Relaxed structures: WPtNi2

In WPtNi2, every Pt atom was replaced by Cu, Pd or Au. Each began in the structure of WPtNi2, and the atoms and the lattice relaxed within its symmetry.

WPtNi2 (I-4m2), relaxed in vdW-DF3-opt2 (Quantum ESPRESSO):
{"group": "I-4m2", "cell": {"a": 3.66, "c": 7.713}, "sites": [["Ni", "2b", 0, 0, 0.5], ["Ni", "2d", 0, 0.5, 0.75], ["Pt", "2c", 0, 0.5, 0.25], ["W", "2a", 0, 0, 0]]}

WPtNi2 (I-4m2), relaxed in LDA (VASP):
{"group": "I-4m2", "cell": {"a": 3.62, "c": 7.635}, "sites": [["Ni", "2b", 0, 0, 0.5], ["Ni", "2d", 0, 0.5, 0.75], ["Pt", "2c", 0, 0.5, 0.25], ["W", "2a", 0, 0, 0]]}

WPtNi2 (I-4m2), relaxed in HSE06 (our DFT code):
{"group": "I-4m2", "cell": {"a": 3.642, "c": 7.677}, "sites": [["Ni", "2b", 0, 0, 0.5], ["Ni", "2d", 0, 0.5, 0.75], ["Pt", "2c", 0, 0.5, 0.25], ["W", "2a", 0, 0, 0]]}

WCuNi2 (I-4m2), relaxed in LDA (VASP):
{"group": "I-4m2", "cell": {"a": 3.567, "c": 7.273}, "sites": [["Cu", "2c", 0, 0.5, 0.25], ["Ni", "2b", 0, 0, 0.5], ["Ni", "2d", 0, 0.5, 0.75], ["W", "2a", 0, 0, 0]]}

WCuNi2 (I-4m2), relaxed in r2SCAN+rVV10 (our DFT code):
{"group": "I-4m2", "cell": {"a": 3.591, "c": 7.34}, "sites": [["Cu", "2c", 0, 0.5, 0.25], ["Ni", "2b", 0, 0, 0.5], ["Ni", "2d", 0, 0.5, 0.75], ["W", "2a", 0, 0, 0]]}

WCuNi2 (I-4m2), relaxed in HSE06 (our DFT code):
{"group": "I-4m2", "cell": {"a": 3.596, "c": 7.382}, "sites": [["Cu", "2c", 0, 0.5, 0.25], ["Ni", "2b", 0, 0, 0.5], ["Ni", "2d", 0, 0.5, 0.75], ["W", "2a", 0, 0, 0]]}

WPdNi2 (I-4m2), relaxed in PBEsol (our DFT code):
{"group": "I-4m2", "cell": {"a": 3.613, "c": 7.693}, "sites": [["Ni", "2b", 0, 0, 0.5], ["Ni", "2d", 0, 0.5, 0.75], ["Pd", "2c", 0, 0.5, 0.25], ["W", "2a", 0, 0, 0]]}

WPdNi2 (I-4m2), relaxed in LDA (VASP):
{"group": "I-4m2", "cell": {"a": 3.586, "c": 7.651}, "sites": [["Ni", "2b", 0, 0, 0.5], ["Ni", "2d", 0, 0.5, 0.75], ["Pd", "2c", 0, 0.5, 0.25], ["W", "2a", 0, 0, 0]]}

WPdNi2 (I-4m2), relaxed in r2SCAN+rVV10 (our DFT code):
{"group": "I-4m2", "cell": {"a": 3.61, "c": 7.721}, "sites": [["Ni", "2b", 0, 0, 0.5], ["Ni", "2d", 0, 0.5, 0.75], ["Pd", "2c", 0, 0.5, 0.25], ["W", "2a", 0, 0, 0]]}

WPdNi2 (I-4m2), relaxed in HSE06 (our DFT code):
{"group": "I-4m2", "cell": {"a": 3.61, "c": 7.722}, "sites": [["Ni", "2b", 0, 0, 0.5], ["Ni", "2d", 0, 0.5, 0.75], ["Pd", "2c", 0, 0.5, 0.25], ["W", "2a", 0, 0, 0]]}

WAuNi2 (I-4m2), relaxed in PBEsol (our DFT code):
{"group": "I-4m2", "cell": {"a": 3.646, "c": 7.908}, "sites": [["Au", "2c", 0, 0.5, 0.25], ["Ni", "2b", 0, 0, 0.5], ["Ni", "2d", 0, 0.5, 0.75], ["W", "2a", 0, 0, 0]]}

WAuNi2 (I-4m2), relaxed in vdW-DF3-opt2 (Quantum ESPRESSO):
{"group": "I-4m2", "cell": {"a": 3.664, "c": 7.963}, "sites": [["Au", "2c", 0, 0.5, 0.25], ["Ni", "2b", 0, 0, 0.5], ["Ni", "2d", 0, 0.5, 0.75], ["W", "2a", 0, 0, 0]]}

WAuNi2 (I-4m2), relaxed in LDA (VASP):
{"group": "I-4m2", "cell": {"a": 3.619, "c": 7.87}, "sites": [["Au", "2c", 0, 0.5, 0.25], ["Ni", "2b", 0, 0, 0.5], ["Ni", "2d", 0, 0.5, 0.75], ["W", "2a", 0, 0, 0]]}

WAuNi2 (I-4m2), relaxed in r2SCAN+rVV10 (our DFT code):
{"group": "I-4m2", "cell": {"a": 3.641, "c": 7.949}, "sites": [["Au", "2c", 0, 0.5, 0.25], ["Ni", "2b", 0, 0, 0.5], ["Ni", "2d", 0, 0.5, 0.75], ["W", "2a", 0, 0, 0]]}

WAuNi2 (I-4m2), relaxed in HSE06 (our DFT code):
{"group": "I-4m2", "cell": {"a": 3.646, "c": 7.947}, "sites": [["Au", "2c", 0, 0.5, 0.25], ["Ni", "2b", 0, 0, 0.5], ["Ni", "2d", 0, 0.5, 0.75], ["W", "2a", 0, 0, 0]]}

WCuNi2 (I-4m2), held on the lattice of WPtNi2, spin-polarized, relaxed in r2SCAN (our DFT code):
{"group": "I-4m2", "cell": {"a": 3.653, "c": 7.703}, "sites": [["Cu", "2c", 0, 0.5, 0.25], ["Ni", "2b", 0, 0, 0.5], ["Ni", "2d", 0, 0.5, 0.75], ["W", "2a", 0, 0, 0]]}

WCuNi2 (I-4m2), held on the lattice of WPtNi2, spin-polarized, relaxed in PBEsol (our DFT code):
{"group": "I-4m2", "cell": {"a": 3.644, "c": 7.665}, "sites": [["Cu", "2c", 0, 0.5, 0.25], ["Ni", "2b", 0, 0, 0.5], ["Ni", "2d", 0, 0.5, 0.75], ["W", "2a", 0, 0, 0]]}

WCuNi2 (I-4m2), held on the lattice of WPtNi2, spin-polarized, relaxed in LDA (VASP):
{"group": "I-4m2", "cell": {"a": 3.62, "c": 7.635}, "sites": [["Cu", "2c", 0, 0.5, 0.25], ["Ni", "2b", 0, 0, 0.5], ["Ni", "2d", 0, 0.5, 0.75], ["W", "2a", 0, 0, 0]]}

WCuNi2 (I-4m2), held on the lattice of WPtNi2, spin-polarized, relaxed in r2SCAN+rVV10 (our DFT code):
{"group": "I-4m2", "cell": {"a": 3.642, "c": 7.682}, "sites": [["Cu", "2c", 0, 0.5, 0.25], ["Ni", "2b", 0, 0, 0.5], ["Ni", "2d", 0, 0.5, 0.75], ["W", "2a", 0, 0, 0]]}

WCuNi2 (I-4m2), held on the lattice of WPtNi2, spin-polarized, relaxed in HSE06 (our DFT code):
{"group": "I-4m2", "cell": {"a": 3.643, "c": 7.675}, "sites": [["Cu", "2c", 0, 0.5, 0.25], ["Ni", "2b", 0, 0, 0.5], ["Ni", "2d", 0, 0.5, 0.75], ["W", "2a", 0, 0, 0]]}
